Computed properties of In6AlN5As2 (R3m)

In6AlN5As2 was modelled from In6AlP5As2 (R3m; itself made from InP by substitution) by replacing P by N.

Structure relaxed by PBEsol in the program VASP. Relaxed separately: the machine-learned potential PET-OMat-S.

Computing times, on virtual CPUs of a shared server
Method | k-points | One run
PBEsol (VASP) | 9×9×9 | 2.7 min on 12 CPUs
r2SCAN (VASP) | 9×9×9 | 23 min on 16 CPUs
PET-OMat-S | n/a | under 1 s on 1 CPU
One run is the wall time to compute the 14-atom cell from scratch, at fixed geometry with those k-points, plus any analysis of its bands, orbitals and charges, which differs between methods.

The density of states is a broadened average over interpolated bands, and can be 20% or more from the value at the Fermi level itself.

The crystal is trigonal (R3m). Its primitive cell in POSCAR format:
In6AlN5As2
1.0
-1.8037 -3.124 0
3.6073 0 0
0 2.0827 22.0253
Al N As In
1 5 2 6
Direct
0.4498 0.7249 0.1748
0.9325 0.9663 0.8988
0.0557 0.5278 0.5835
0.6358 0.8179 0.4537
0.2161 0.1081 0.3242
0.7953 0.3977 0.193
0.4978 0.2489 0.7467
0.3743 0.6872 0.0615
0.9974 0.9987 0.9962
0.5788 0.2894 0.8682
0.1201 0.56 0.6801
0.7011 0.8506 0.5517
0.2821 0.1411 0.4232
0.8631 0.4315 0.2946

Formation energy (eV/atom): PBEsol gives 0.025, PET-OMat-S gives 0.056
Volume per atom (Å³): PBEsol gives 17.73, PET-OMat-S gives 18.38
Bulk modulus (GPa): PET-OMat-S gives 88
Density of states within 0.4 eV of E_F (states/eV per atom): PBEsol gives 0.17

It has no band gap in PBEsol.

At 0 K, PET-OMat-S finds no imaginary vibration in a supercell of 56 atoms. In PBEsol it is unstable against its elements.